Relaxed structures: PtNiCuAl3

In PtNiCuAl3, one Cu atom in 6 was replaced by Ag or Cd. All runs used one cell of 36 atoms, in which the atoms and the lattice relaxed.

PtNiCuAl3 (P3m1), relaxed in HISS:
{"group": "P3m1", "cell": {"a": 4.188, "c": 5.127}, "sites": [["Al", "1a", 0, 0, 0.5077], ["Al", "1b", "1/3", "2/3", 0.1514], ["Al", "1c", "2/3", "1/3", 0.8403], ["Cu", "1b", "1/3", "2/3", 0.6623], ["Ni", "1a", 0, 0, 0.0027], ["Pt", "1c", "2/3", "1/3", 0.3356]]}

PtNiCuAl3 (P3m1), relaxed in HSE06:
{"group": "P3m1", "cell": {"a": 4.202, "c": 5.147}, "sites": [["Al", "1a", 0, 0, 0.5073], ["Al", "1b", "1/3", "2/3", 0.1526], ["Al", "1c", "2/3", "1/3", 0.8396], ["Cu", "1b", "1/3", "2/3", 0.6656], ["Ni", "1a", 0, 0, 0], ["Pt", "1c", "2/3", "1/3", 0.3349]]}

Ag substituting for Cu in PtNiCuAl3 (P3m1), 1 in 6, relaxed in r2SCAN:
{"group": "P31m", "cell": {"a": 7.289, "c": 10.331}, "sites": [["Ag", "1a", 0, 0, 0.1603], ["Al", "1a", 0, 0, 0.4276], ["Al", "1a", 0, 0, 0.9128], ["Al", "2b", "1/3", "2/3", 0.4241], ["Al", "2b", "1/3", "2/3", 0.9229], ["Al", "3c", 0, 0.3331, 0.7453], ["Al", "3c", 0, 0.3399, 0.2488], ["Al", "3c", 0, 0.656, 0.08], ["Al", "3c", 0, 0.6658, 0.5821], ["Cu", "1a", 0, 0, 0.6633], ["Cu", "2b", "1/3", "2/3", 0.1648], ["Cu", "2b", "1/3", "2/3", 0.6648], ["Ni", "3c", 0, 0.3322, 0.5023], ["Ni", "3c", 0, 0.3322, 0.0001], ["Pt", "3c", 0, 0.6657, 0.8333], ["Pt", "3c", 0, 0.6673, 0.3356]]}

Ag substituting for Cu in PtNiCuAl3 (P3m1), 1 in 6, relaxed in PBEsol:
{"group": "P31m", "cell": {"a": 7.28, "c": 10.312}, "sites": [["Ag", "1a", 0, 0, 0.839], ["Al", "1a", 0, 0, 0.0868], ["Al", "1a", 0, 0, 0.5725], ["Al", "2b", "1/3", "2/3", 0.0765], ["Al", "2b", "1/3", "2/3", 0.5753], ["Al", "3c", 0, 0.3344, 0.4181], ["Al", "3c", 0, 0.344, 0.9201], ["Al", "3c", 0, 0.6605, 0.7515], ["Al", "3c", 0, 0.667, 0.2549], ["Cu", "1a", 0, 0, 0.3362], ["Cu", "2b", "1/3", "2/3", 0.3337], ["Cu", "2b", "1/3", "2/3", 0.8338], ["Ni", "3c", 0, 0.668, 0.4985], ["Ni", "3c", 0, 0.6684, 0.0006], ["Pt", "3c", 0, 0.3328, 0.6648], ["Pt", "3c", 0, 0.3344, 0.167]]}

Ag substituting for Cu in PtNiCuAl3 (P3m1), 1 in 6, relaxed in r2SCAN+SOC:
{"group": "P31m", "cell": {"a": 7.285, "c": 10.326}, "sites": [["Ag", "1a", 0, 0, 0.1601], ["Al", "1a", 0, 0, 0.4271], ["Al", "1a", 0, 0, 0.9124], ["Al", "2b", "1/3", "2/3", 0.4239], ["Al", "2b", "1/3", "2/3", 0.9226], ["Al", "3c", 0, 0.3331, 0.7454], ["Al", "3c", 0, 0.3397, 0.2489], ["Al", "3c", 0, 0.6559, 0.0802], ["Al", "3c", 0, 0.6658, 0.5823], ["Cu", "1a", 0, 0, 0.6631], ["Cu", "2b", "1/3", "2/3", 0.165], ["Cu", "2b", "1/3", "2/3", 0.6651], ["Ni", "3c", 0, 0.3321, 0.502], ["Ni", "3c", 0, 0.3321, 0.9999], ["Pt", "3c", 0, 0.6657, 0.8335], ["Pt", "3c", 0, 0.6672, 0.3358]]}

Ag substituting for Cu in PtNiCuAl3 (P3m1), 1 in 6, relaxed in HISS:
{"group": "P31m", "cell": {"a": 7.282, "c": 10.304}, "sites": [["Ag", "1a", 0, 0, 0.1634], ["Al", "1a", 0, 0, 0.4283], ["Al", "1a", 0, 0, 0.9142], ["Al", "2b", "1/3", "2/3", 0.4249], ["Al", "2b", "1/3", "2/3", 0.9237], ["Al", "3c", 0, 0.3333, 0.7464], ["Al", "3c", 0, 0.3395, 0.2501], ["Al", "3c", 0, 0.6555, 0.078], ["Al", "3c", 0, 0.6657, 0.5802], ["Cu", "1a", 0, 0, 0.6669], ["Cu", "2b", "1/3", "2/3", 0.169], ["Cu", "2b", "1/3", "2/3", 0.669], ["Ni", "3c", 0, 0.3316, 0.5003], ["Ni", "3c", 0, 0.3318, 0.998], ["Pt", "3c", 0, 0.6664, 0.8313], ["Pt", "3c", 0, 0.6671, 0.3338]]}

Ag substituting for Cu in PtNiCuAl3 (P3m1), 1 in 6, relaxed in HSE06:
{"group": "P31m", "cell": {"a": 7.306, "c": 10.342}, "sites": [["Ag", "1a", 0, 0, 0.8379], ["Al", "1a", 0, 0, 0.0863], ["Al", "1a", 0, 0, 0.5723], ["Al", "2b", "1/3", "2/3", 0.0769], ["Al", "2b", "1/3", "2/3", 0.5757], ["Al", "3c", 0, 0.3333, 0.2535], ["Al", "3c", 0, 0.3395, 0.7498], ["Al", "3c", 0, 0.6558, 0.9217], ["Al", "3c", 0, 0.6657, 0.4195], ["Cu", "1a", 0, 0, 0.3346], ["Cu", "2b", "1/3", "2/3", 0.3327], ["Cu", "2b", "1/3", "2/3", 0.8326], ["Ni", "3c", 0, 0.3318, 0.4983], ["Ni", "3c", 0, 0.332, 0.0006], ["Pt", "3c", 0, 0.6664, 0.1683], ["Pt", "3c", 0, 0.6672, 0.6659]]}

Cd substituting for Cu in PtNiCuAl3 (P3m1), 1 in 6, relaxed in r2SCAN:
{"group": "P31m", "cell": {"a": 7.306, "c": 10.355}, "sites": [["Al", "1a", 0, 0, 0.4324], ["Al", "1a", 0, 0, 0.9079], ["Al", "2b", "1/3", "2/3", 0.4238], ["Al", "2b", "1/3", "2/3", 0.9213], ["Al", "3c", 0, 0.3345, 0.5817], ["Al", "3c", 0, 0.3506, 0.078], ["Al", "3c", 0, 0.6539, 0.2519], ["Al", "3c", 0, 0.6662, 0.7455], ["Cd", "1a", 0, 0, 0.161], ["Cu", "1a", 0, 0, 0.6645], ["Cu", "2b", "1/3", "2/3", 0.1635], ["Cu", "2b", "1/3", "2/3", 0.6638], ["Ni", "3c", 0, 0.6673, 0.5032], ["Ni", "3c", 0, 0.6722, 0.0022], ["Pt", "3c", 0, 0.3281, 0.3348], ["Pt", "3c", 0, 0.3342, 0.8326]]}

Cd substituting for Cu in PtNiCuAl3 (P3m1), 1 in 6, relaxed in PBEsol:
{"group": "P31m", "cell": {"a": 7.298, "c": 10.335}, "sites": [["Al", "1a", 0, 0, 0.0919], ["Al", "1a", 0, 0, 0.5679], ["Al", "2b", "1/3", "2/3", 0.0782], ["Al", "2b", "1/3", "2/3", 0.5756], ["Al", "3c", 0, 0.3347, 0.4184], ["Al", "3c", 0, 0.3506, 0.922], ["Al", "3c", 0, 0.6545, 0.7484], ["Al", "3c", 0, 0.6664, 0.2547], ["Cd", "1a", 0, 0, 0.8389], ["Cu", "1a", 0, 0, 0.3353], ["Cu", "2b", "1/3", "2/3", 0.3348], ["Cu", "2b", "1/3", "2/3", 0.8352], ["Ni", "3c", 0, 0.6675, 0.4975], ["Ni", "3c", 0, 0.6728, 0.9986], ["Pt", "3c", 0, 0.3283, 0.6655], ["Pt", "3c", 0, 0.3344, 0.1677]]}

Cd substituting for Cu in PtNiCuAl3 (P3m1), 1 in 6, relaxed in r2SCAN+SOC:
{"group": "P31m", "cell": {"a": 7.3, "c": 10.356}, "sites": [["Al", "1a", 0, 0, 0.432], ["Al", "1a", 0, 0, 0.9076], ["Al", "2b", "1/3", "2/3", 0.4237], ["Al", "2b", "1/3", "2/3", 0.921], ["Al", "3c", 0, 0.3345, 0.5819], ["Al", "3c", 0, 0.3507, 0.0781], ["Al", "3c", 0, 0.6541, 0.2521], ["Al", "3c", 0, 0.6662, 0.7456], ["Cd", "1a", 0, 0, 0.1609], ["Cu", "1a", 0, 0, 0.6642], ["Cu", "2b", "1/3", "2/3", 0.1635], ["Cu", "2b", "1/3", "2/3", 0.6638], ["Ni", "3c", 0, 0.6673, 0.5031], ["Ni", "3c", 0, 0.6723, 0.0021], ["Pt", "3c", 0, 0.3283, 0.3349], ["Pt", "3c", 0, 0.3342, 0.8327]]}

Cd substituting for Cu in PtNiCuAl3 (P3m1), 1 in 6, relaxed in HISS:
{"group": "P31m", "cell": {"a": 7.301, "c": 10.322}, "sites": [["Al", "1a", 0, 0, 0.0909], ["Al", "1a", 0, 0, 0.5672], ["Al", "2b", "1/3", "2/3", 0.0781], ["Al", "2b", "1/3", "2/3", 0.5752], ["Al", "3c", 0, 0.3338, 0.2535], ["Al", "3c", 0, 0.3458, 0.7465], ["Al", "3c", 0, 0.6486, 0.9239], ["Al", "3c", 0, 0.6652, 0.4202], ["Cd", "1a", 0, 0, 0.8366], ["Cu", "1a", 0, 0, 0.3328], ["Cu", "2b", "1/3", "2/3", 0.3321], ["Cu", "2b", "1/3", "2/3", 0.8323], ["Ni", "3c", 0, 0.3271, 0.9997], ["Ni", "3c", 0, 0.332, 0.4986], ["Pt", "3c", 0, 0.6665, 0.1694], ["Pt", "3c", 0, 0.6719, 0.6673]]}

Cd substituting for Cu in PtNiCuAl3 (P3m1), 1 in 6, relaxed in HSE06:
{"group": "P31m", "cell": {"a": 7.326, "c": 10.361}, "sites": [["Al", "1a", 0, 0, 0.4323], ["Al", "1a", 0, 0, 0.9084], ["Al", "2b", "1/3", "2/3", 0.4242], ["Al", "2b", "1/3", "2/3", 0.9214], ["Al", "3c", 0, 0.3347, 0.5801], ["Al", "3c", 0, 0.3514, 0.0764], ["Al", "3c", 0, 0.6541, 0.2535], ["Al", "3c", 0, 0.6661, 0.7466], ["Cd", "1a", 0, 0, 0.1623], ["Cu", "1a", 0, 0, 0.6659], ["Cu", "2b", "1/3", "2/3", 0.1661], ["Cu", "2b", "1/3", "2/3", 0.6664], ["Ni", "3c", 0, 0.6678, 0.5027], ["Ni", "3c", 0, 0.6729, 0.0017], ["Pt", "3c", 0, 0.3281, 0.3331], ["Pt", "3c", 0, 0.3337, 0.8309]]}
